Crystal record: Mn6Ag3O13 (C2/m)

The starting structure is that of Na3Ti6O13 (C2/m), with Ti replaced by Mn, and Na replaced by Ag.

VASP relaxed the atoms and the lattice in PBE+U, with PBE PAW potentials (O, Mn_pv, Ag), a 520 eV cutoff, Gaussian smearing of 0.05 eV, U = 3.9 eV on Mn d and 6×6×3 k-points along the computed cell's own vectors. r2SCAN was run once at that geometry, with no U, from the same starting spins. The spins are collinear and spin–orbit coupling is left out, so no moment has an orbital part. An atom's moment is the part within a sphere round it, so the atoms' moments needn't add up to the cell's. In a test, such moments on V to Ni lay typically 0.2 to 0.4 μB from measured ordered moments. In a test, a search of spin orders like the one below ended with antiparallel spins for three in four known antiferromagnets, and with parallel ones for seven in eight ferromagnets.

Computing times, on virtual CPUs of a shared server
Method | k-points | Work | Runs | Total CPU time
PBE+U (VASP) | 6×6×3 | 1 cell of 22 atoms, relaxed | 6 | 7.1 h
r2SCAN (VASP) | 6×6×3 | 1 cell of 22 atoms, fixed geometry | 1 | 1.9 h
A total includes any relaxation, mostly from another method's geometry, and further runs for band edges, spin states, other properties or references, whose cells and meshes can differ.

A machine-learned potential finds that the relaxed structure, once disturbed, distorts and gains about 19 meV per atom or more. In a metal, r2SCAN tends to overstate moments. The PBE+U formation energy is against the pure elements, each relaxed by the same method but with no U on Mn. It includes the fitted corrections of Wang et al. (2021) that the Materials Project uses: −0.687 eV for each O and −1.668 eV for each Mn. In a test on known compounds, such values lay typically 0.05 eV per atom from measured enthalpies, and over 0.18 in one case of ten. It doesn't show whether the crystal is stable against other compounds.

The crystal is monoclinic (C2/m). Its 22-atom cell in extended XYZ format, in Å:
22
Lattice="0 -3.7773 0 -7.2529 1.8886 0.1584 1.9443 0 -9.2948" pbc="T T T"
O -3.231 0 -2.361
O -2.078 -1.889 -6.775
O -0.578 0 -2.389
O -4.731 -1.889 -6.748
O -3.11 0 -5.336
O -2.198 -1.889 -3.8
O -0.477 0 -5.184
O -4.831 -1.889 -3.952
O -3.025 0 -8.274
O -2.284 -1.889 -0.862
O -0.185 0 -7.968
O -5.124 -1.889 -1.169
O 0 0 0
Mn -1.772 0 -0.686
Mn -3.536 -1.889 -8.45
Mn -1.76 0 -3.792
Mn -3.548 -1.889 -5.344
Mn -1.647 0 -6.832
Mn -3.661 -1.889 -2.305
Ag -6.506 0 -1.633
Ag 1.197 -1.889 -7.503
Ag 0.972 -1.889 -4.647

Spin moments in μB, in the same order of atoms:
PBE+U: −0.12 −0.12 −0.24 −0.24 −0.12 −0.12 −0.16 −0.16 −0.15 −0.15 −0.27 −0.27 −0.24 3.83 3.83 3.39 3.39 3.52 3.52 −0.17 −0.17 −0.08
r2SCAN: −0.02 −0.02 −0.11 −0.11 −0.03 −0.03 −0.02 −0.02 −0.04 −0.04 −0.14 −0.14 −0.07 3.56 3.56 3.03 3.03 3.17 3.17 −0.11 −0.11 −0.01

Property | Method and value
Net spin moment of the 22-atom cell | PBE+U gives 19.00 μB, r2SCAN gives 19.00 μB
Formation energy | PBE+U gives −1.447 eV/atom
Volume | PBE+U gives 11.52 Å³ per atom

In PBE+U the state given has parallel spins, and no gap or one of under 0.1 eV. Its spins started with sizes of 5 μB on Mn. The crystal was first relaxed from a start with parallel spins, and two other patterns of signs were then tried at that geometry. The first state is the one given. The nearest other had antiparallel spins that don't cancel, with a net moment of 1.34 μB for this cell, and lay 92 meV per atom of Mn above it. An order that wasn't tried may lie lower. The relaxation kept the symmetry of the atoms and their starting spins. Any distortions of under 0.02 Å were then averaged out.